Tetragonal Ca2IrCuC from first principles

Ca2IrCuC was modelled from Ca2IrAgC (P4/mmm) by replacing Ag by Cu.

How was it computed?
r2SCAN: meta-GGA DFT (our DFT code), gave the structure
HSE06: hybrid DFT (our DFT code), relaxed for itself
PBEsol: plane-wave DFT (our DFT code), relaxed for itself

Computing times, on virtual CPUs of a shared AMD EPYC server
Method | k-points | One run
r2SCAN (our DFT code) | 7×7×9 | 38 s on 1 CPU
r2SCAN (GPAW) | 7×7×9 | not given
PBEsol (our DFT code) | 7×7×9 | 23 s on 1 CPU
HSE06 (our DFT code) | 6×6×7 | 63 s on 2 CPUs
HSEsol (our DFT code) | 6×6×7 | 66 s on 2 CPUs
One run is the wall time to compute the 5-atom cell from scratch, at fixed geometry with those k-points, plus any analysis of its bands, orbitals and charges, which differs between methods.

A machine-learned potential finds that this structure, once disturbed, distorts and gains at least 33 meV per atom. The formation energy's elemental references include diamond-cubic C. HSE06 tends to make a metal's bands too wide and its moments too large, so a GGA is often nearer to measurement. The density of states is a broadened average over interpolated bands, and can be 20% or more from the value at the Fermi level itself.

What does the calculation predict?
Property | r2SCAN | HSE06 | PBEsol
Formation energy (eV/atom) | −0.228 | −0.199 | −0.122
Volume per atom (Å³) | 19.62 | 19.92 | 19.08
Bulk modulus (GPa) | n/a | 79 | 83
Density of states at E_F (states/eV per atom) | 0.33 | 0.32 | 0.35
Shear modulus (GPa) | n/a | 44 | 45
Debye temperature from elasticity (K) | n/a | 335 | 337

It has no band gap in r2SCAN. It has none in HSE06 or HSEsol either.

What is known of its stability?
At 0 K, PBEsol finds it unstable, with imaginary vibration at the zone centre (down to 27i cm⁻¹).

Where are the atoms?
The crystal is tetragonal (P4/mmm). Its primitive cell in JSON:
{"lattice_angstrom": [[5.0762, 0.0, 0.0], [0.0, 5.0762, 0.0], [0.0, 0.0, 3.8067]], "species": ["C", "Ca", "Ca", "Cu", "Ir"], "fractional": [[0.0, 0.0, 0.5], [0.0, 0.5, 0.5], [0.5, 0.0, 0.5], [0.5, 0.5, 0.0], [0.0, 0.0, 0.0]]}